Relaxed structures: Mn3Sn

In Mn3Sn, every Mn atom was replaced by Ti, V, Fe or Cu. Each began in the structure of Mn3Sn, and the atoms and the lattice relaxed within its symmetry.

Ti3Sn (P63/mmc), relaxed in PBE (VASP):
{"group": "P6_3/mmc", "cell": {"a": 5.914, "c": 4.759}, "sites": [["Sn", "2d", "1/3", "2/3", 0.75], ["Ti", "6h", 0.1638, 0.3277, 0.25]]}

V3Sn (P63/mmc), unstable to distortion according to a learned potential, relaxed in PBE (VASP):
{"group": "P6_3/mmc", "cell": {"a": 5.65, "c": 4.526}, "sites": [["Sn", "2d", "1/3", "2/3", 0.75], ["V", "6h", 0.1495, 0.2989, 0.25]]}

V3Sn (P63/mmc), held on the lattice of Mn3Sn, relaxed in PBE (VASP):
{"group": "P6_3/mmc", "cell": {"a": 5.446, "c": 4.313}, "sites": [["Sn", "2d", "1/3", "2/3", 0.75], ["V", "6h", 0.1535, 0.3071, 0.25]]}
